Relaxed structures: YVO4

In YVO4, a fraction x of the Y atoms was replaced by Dy. Every composition used one cell of 12 atoms with 2 of these sites, and the atoms and the lattice relaxed.

YVO4 (I41/amd), relaxed in SOGGA (VASP):
{"group": "I4_1/amd", "origin": 2, "cell": {"a": 7.098, "c": 6.232}, "sites": [["O", "16h", 0, 0.065, 0.6998], ["V", "4a", 0, 0.25, 0.875], ["Y", "4b", 0, 0.25, 0.375]]}

DyYV2O8 (I-4m2), spin-polarized, relaxed in SOGGA (VASP):
{"group": "I-4m2", "cell": {"a": 7.101, "c": 6.239}, "sites": [["Dy", "2c", 0, 0.5, 0.25], ["O", "8i", 0, 0.1849, 0.3248], ["O", "8i", 0, 0.3145, 0.9243], ["V", "2b", 0, 0, 0.5], ["V", "2d", 0, 0.5, 0.75], ["Y", "2a", 0, 0, 0]]}

DyYV2O8 (I-4m2), spin-polarized, relaxed in r2SCAN (VASP):
{"group": "I-4m2", "cell": {"a": 7.136, "c": 6.3}, "sites": [["Dy", "2c", 0, 0.5, 0.25], ["O", "8i", 0, 0.1843, 0.3261], ["O", "8i", 0, 0.3149, 0.9229], ["V", "2b", 0, 0, 0.5], ["V", "2d", 0, 0.5, 0.75], ["Y", "2a", 0, 0, 0]]}

DyVO4 (I41/amd), spin-polarized, relaxed in SOGGA (VASP):
{"group": "I4_1/amd", "origin": 2, "cell": {"a": 7.106, "c": 6.238}, "sites": [["Dy", "4b", 0, 0.25, 0.375], ["O", "16h", 0, 0.0648, 0.7002], ["V", "4a", 0, 0.25, 0.875]]}
